Mg2HfTiO6 (P4/mmm)

Mg2HfTiO6 was modelled from Ba2HfTiO6 (Amm2; itself made from BaTiO3 by substitution) by replacing Ba by Mg.

How was it computed?
VASP relaxed the cell in PBEsol, with PBE PAW potentials (O, Mg, Ti_sv, Hf_pv), a 520 eV cutoff, Gaussian smearing of 0.02 eV. That geometry also served for mBJ (VASP). A copy was also relaxed with the machine-learned potential SevenNet-0.

Computing times, on virtual CPUs of a shared server
Method | k-points | One run
PBEsol (VASP) | 6×5×5 | 82 s on 1 CPU
mBJ (VASP) | 6×5×5 | 11 min on 1 CPU
SevenNet-0 | n/a | under 1 s on 1 CPU
One run is the wall time to compute the 10-atom cell from scratch, at fixed geometry with those k-points, plus any analysis of its bands, orbitals and charges, which differs between methods.

A machine-learned potential finds that this structure, once disturbed, distorts and gains at least 491 meV per atom.

Where are the atoms?
The crystal is tetragonal, P4/mmm (No. 123), with a = 5.532 Å, c = 3.947 Å. Its sites are O 1b (0, 0, 1/2), 4j (0.257, 0.257, 0), 1d (1/2, 1/2, 1/2); Ti 1c (1/2, 1/2, 0); Mg 2e (0, 1/2, 1/2); Hf 1a (0, 0, 0). Hf has 6 O at 1.97 to 2.01 Å; Ti has 6 O at 1.90 to 1.97 Å.

What does the calculation predict?
Property | Method and value
Band gap (eV) | PBEsol gives 1.15, mBJ gives 3.59
Formation energy (eV/atom) | PBEsol gives −2.654, SevenNet-0 gives −2.566
Volume per atom (Å³) | PBEsol gives 12.08, SevenNet-0 gives 12.41
Bulk modulus (GPa) | PBEsol gives 186, SevenNet-0 gives 184
Harmonic-mean electron mass (m_e) | mBJ gives 0.434
Shear modulus (GPa) | PBEsol gives 85, SevenNet-0 gives 72

In PBEsol the gap is nearly direct; the valence edge is mainly O p; the conduction edge is mainly Mg s. Local-orbital PBE in the program SIESTA disagrees on the harmonic-mean electron mass, giving 0.268 m_e.

What is known of its stability?
At 0 K, SevenNet-0 finds it unstable, with imaginary vibration at the zone centre (down to 293i cm⁻¹).